Computed properties of IrCuF8 (Imm2)

IrCuF8 was built from CoCuF8 (C2; itself made from PdF4 by substitution) by replacing Co by Ir.

The geometry is from PBEsol (GPAW, 650 eV cutoff) under symmetry constraints.

Computing times, on virtual CPUs of a shared server
Method | k-points | One run
PBEsol (GPAW) | 6×6×6 | 3.1 min on 8 CPUs
r2SCAN (GPAW) | 6×6×6 | 16 min on 8 CPUs
One run is the wall time to compute the 10-atom cell from scratch, at fixed geometry with those k-points, plus any analysis of its bands, orbitals and charges, which differs between methods.

Spin-orbit coupling is left out of the properties listed below, though the crystal holds Ir. The spins were started parallel, and another order may lie lower.

Property | PBEsol
Band gap (eV) | 0.02
Formation energy (eV/atom) | −1.329
Spin moment per atom (μB) | 0.20
Volume per atom (Å³) | 13.31

The PBEsol gap is so narrow that the bands may be crossed or inverted. The machine-learned potential SevenNet-0 has no result, as it relaxes the crystal to another structure.

The crystal is orthorhombic (Imm2). Its primitive cell in POSCAR format:
IrCuF8
1.0
4.8991 -2.7898 0.3765
4.8991 2.7898 0.3765
-4.516 0 4.5221
F Ir Cu
8 1 1
Direct
0.4114 0.9547 0.683
0.0453 0.5886 0.317
0.9971 0.0029 0.7998
0.9971 0.0029 0.2002
0.5908 0.0554 0.3231
0.9446 0.4092 0.6769
0.4733 0.5267 0.8016
0.4733 0.5267 0.1984
0.0069 0.9931 0.5
0.2564 0.7436 0

Cu has 4 F at 1.75 to 1.93 Å; Ir has 6 F at 1.84 to 1.92 Å.